Computed properties of BaCd3O4 (Cmmm)

This crystal was built from BaCu3O4 (Cmmm) by replacing Cu by Mn, then replacing Mn by Cd.

r2SCAN: meta-GGA DFT (VASP), gave the structure
HSE06: hybrid DFT (VASP), at the r2SCAN geometry
PBEsol: plane-wave DFT (VASP), relaxed for itself
PET-OMat-S: machine-learned potential, relaxed for itself

Computing times, on virtual CPUs of a shared Intel Xeon server
Method | k-points | One run
r2SCAN (VASP) | 8×8×11 | not given
r2SCAN (GPAW) | 8×8×11 | 8.3 min on 8 CPUs
PBEsol (VASP) | 8×8×11 | not given
OFR2 (VASP) | 8×8×11 | not given
HSE06 (VASP) | 5×5×6 | not given
PET-OMat-S | n/a | under 1 s on 1 CPU
One run is the wall time to compute the 8-atom cell from scratch, at fixed geometry with those k-points, plus any analysis of its bands, orbitals and charges, which differs between methods.

The density of states is a broadened average over interpolated bands, and can be 20% or more from the value at the Fermi level itself.

The crystal is orthorhombic (Cmmm). Its primitive cell in extended XYZ format, in Å:
8
Lattice="3.1228 -6.2456 0 3.1228 6.2456 0 0 0 3.6933" pbc="T T T"
O 4.716 -1.534 1.847
O 1.529 1.534 1.847
O 4.716 1.534 1.847
O 1.529 -1.534 1.847
Cd 3.123 0 1.847
Cd 3.123 -3.09 1.847
Cd 3.123 3.09 1.847
Ba 0 0 0

At 0 K, PET-OMat-S finds it unstable, with imaginary vibration at the zone centre (down to 48i cm⁻¹).

Property | Method and value
Band gap (eV) | r2SCAN gives 0.14, HSE06 gives 0.91, PBEsol gives 0.00
Formation energy (eV/atom) | r2SCAN gives −1.444, PBEsol gives −1.287
Volume per atom (Å³) | r2SCAN gives 18.01, PBEsol gives 17.67, PET-OMat-S gives 18.94
Density of states at E_F (states/eV per atom) | PBEsol gives 0.14